Relaxed structures: Hf3Fe2In

Films of Hf3Fe2In were cut with (110) or (101) faces. Each has the bulk's composition, and bare surfaces. Indices refer to the conventional cell of the ordered crystal (P4/mmm). The in-plane lattice was held at the bulk's, and all atoms relaxed.

Hf3Fe2In (P4/mmm), relaxed in r2SCAN+rVV10:
{"group": "P4/mmm", "cell": {"a": 3.053, "c": 11.104}, "sites": [["Fe", "2h", 0.5, 0.5, 0.1427], ["Hf", "1a", 0, 0, 0], ["Hf", "2g", 0, 0, 0.2858], ["In", "1d", 0.5, 0.5, 0.5]]}

The (110) surface of Hf3Fe2In (P4/mmm), 12.9 Å film, relaxed in r2SCAN:
36
Lattice="11.1663 0 0 0 4.3319 0 0 0 23.773" pbc="T T F"
In 5.583 0 6.344
Hf 0 2.166 6.324
Hf 3.055 2.166 6.426
Hf 8.111 2.166 6.426
Fe 1.631 0 6.667
Fe 9.535 0 6.667
Hf 0 0 8.599
Hf 3.178 0 8.593
Hf 7.988 0 8.593
Fe 1.598 2.166 8.635
In 5.583 2.166 8.556
Fe 9.569 2.166 8.635
Fe 1.605 0 10.826
In 5.583 0 10.793
Fe 9.561 0 10.826
Hf 0 2.166 10.8
Hf 3.169 2.166 10.796
Hf 7.997 2.166 10.796
Fe 1.605 2.166 12.947
Fe 9.561 2.166 12.947
Hf 0 0 12.973
Hf 3.169 0 12.977
Hf 7.997 0 12.977
In 5.583 2.166 12.98
Fe 1.598 0 15.138
Fe 9.569 0 15.138
In 5.583 0 15.217
Hf 0 2.166 15.174
Hf 3.178 2.166 15.18
Hf 7.988 2.166 15.18
Fe 1.631 2.166 17.106
Fe 9.535 2.166 17.106
Hf 3.055 0 17.347
Hf 8.111 0 17.347
Hf 0 0 17.449
In 5.583 2.166 17.429

The (110) surface of Hf3Fe2In (P4/mmm), 12.9 Å film, relaxed in PBEsol:
36
Lattice="11.0573 0 0 0 4.3023 0 0 0 23.773" pbc="T T F"
In 5.529 0 6.398
Hf 0 2.151 6.375
Hf 3.036 2.151 6.468
Hf 8.021 2.151 6.468
Fe 1.615 0 6.698
Fe 9.442 0 6.698
Hf 0 0 8.63
Hf 3.161 0 8.614
Hf 7.896 0 8.614
In 5.529 2.151 8.592
Fe 1.59 2.151 8.651
Fe 9.467 2.151 8.651
Fe 1.596 0 10.831
In 5.529 0 10.802
Fe 9.461 0 10.831
Hf 0 2.151 10.81
Hf 3.144 2.151 10.803
Hf 7.914 2.151 10.803
Fe 1.596 2.151 12.942
Fe 9.461 2.151 12.942
Hf 0 0 12.963
Hf 3.144 0 12.97
Hf 7.914 0 12.97
In 5.529 2.151 12.971
Fe 1.59 0 15.122
Fe 9.467 0 15.122
Hf 0 2.151 15.143
In 5.529 0 15.181
Hf 3.161 2.151 15.159
Hf 7.896 2.151 15.159
Fe 1.615 2.151 17.075
Fe 9.442 2.151 17.075
Hf 3.036 0 17.305
Hf 8.021 0 17.305
Hf 0 0 17.398
In 5.529 2.151 17.375

The (110) surface of Hf3Fe2In (P4/mmm), 12.9 Å film, relaxed in r2SCAN+rVV10:
36
Lattice="11.1047 0 0 0 4.3175 0 0 0 23.773" pbc="T T F"
Hf 0 2.159 6.337
In 5.552 0 6.366
Hf 3.053 2.159 6.434
Hf 8.051 2.159 6.434
Fe 1.626 0 6.677
Fe 9.479 0 6.677
Hf 0 0 8.609
Hf 3.17 0 8.606
Hf 7.934 0 8.606
Fe 1.591 2.159 8.642
In 5.552 2.159 8.573
Fe 9.513 2.159 8.642
Fe 1.597 0 10.827
In 5.552 0 10.799
Fe 9.507 0 10.827
Hf 0 2.159 10.803
Hf 3.161 2.159 10.801
Hf 7.944 2.159 10.801
Fe 1.597 2.159 12.946
Fe 9.507 2.159 12.946
Hf 0 0 12.97
Hf 3.161 0 12.972
Hf 7.944 0 12.972
In 5.552 2.159 12.974
Fe 1.591 0 15.131
Fe 9.513 0 15.131
In 5.552 0 15.2
Hf 0 2.159 15.163
Hf 3.17 2.159 15.167
Hf 7.934 2.159 15.167
Fe 1.626 2.159 17.096
Fe 9.479 2.159 17.096
Hf 3.053 0 17.339
Hf 8.051 0 17.339
Hf 0 0 17.436
In 5.552 2.159 17.406

The (101) surface of Hf3Fe2In (P4/mmm), 11.7 Å film, relaxed in r2SCAN:
24
Lattice="11.5787 0 0 0 3.0631 0 0 0 23.9035" pbc="T T F"
Fe 1.069 1.532 6.729
Hf 7.555 0 6.975
Hf 10.771 0 7.387
In 4.857 1.532 7.418
Hf 2.189 0 8.292
Fe 8.75 1.532 8.568
Fe 0.211 1.532 9.375
Hf 6.772 0 9.742
Hf 9.895 0 10.437
In 4.119 1.532 10.474
Hf 1.391 0 11.269
Fe 7.983 1.532 11.579
Fe 11.052 1.532 12.324
Hf 6.065 0 12.634
In 3.337 1.532 13.43
Hf 9.139 0 13.467
Hf 0.683 0 14.161
Fe 7.245 1.532 14.529
Fe 10.285 1.532 15.336
Hf 5.267 0 15.612
Hf 8.264 0 16.517
In 2.599 1.532 16.485
Hf 11.48 0 16.929
Fe 6.387 1.532 17.174

The (101) surface of Hf3Fe2In (P4/mmm), 11.7 Å film, relaxed in PBEsol:
24
Lattice="11.4681 0 0 0 3.0422 0 0 0 23.9035" pbc="T T F"
Fe 1.079 1.521 6.79
Hf 7.508 0 6.994
Hf 10.677 0 7.427
In 4.818 1.521 7.453
Hf 2.195 0 8.337
Fe 8.678 1.521 8.569
Fe 0.215 1.521 9.398
Hf 6.708 0 9.733
Hf 9.802 0 10.448
In 4.081 1.521 10.483
Hf 1.376 0 11.288
Fe 7.905 1.521 11.575
Fe 10.948 1.521 12.328
Hf 6.008 0 12.616
In 3.304 1.521 13.42
Hf 9.05 0 13.455
Hf 0.676 0 14.17
Fe 7.17 1.521 14.505
Fe 10.175 1.521 15.334
Hf 5.19 0 15.567
Hf 8.176 0 16.477
In 2.567 1.521 16.451
Hf 11.344 0 16.909
Fe 6.305 1.521 17.114

The (101) surface of Hf3Fe2In (P4/mmm), 11.7 Å film, relaxed in r2SCAN+rVV10:
24
Lattice="11.5167 0 0 0 3.053 0 0 0 23.9035" pbc="T T F"
Fe 1.086 1.526 6.748
Hf 7.521 0 6.975
Hf 10.723 0 7.398
In 4.834 1.526 7.426
Hf 2.194 0 8.318
Fe 8.71 1.526 8.575
Fe 0.217 1.526 9.386
Hf 6.735 0 9.739
Hf 9.846 0 10.441
In 4.098 1.526 10.482
Hf 1.392 0 11.281
Fe 7.94 1.526 11.576
Fe 10.993 1.526 12.328
Hf 6.024 0 12.623
In 3.317 1.526 13.422
Hf 9.087 0 13.462
Hf 0.681 0 14.165
Fe 7.199 1.526 14.517
Fe 10.223 1.526 15.329
Hf 5.222 0 15.586
Hf 8.209 0 16.506
In 2.582 1.526 16.477
Hf 11.412 0 16.929
Fe 6.33 1.526 17.156
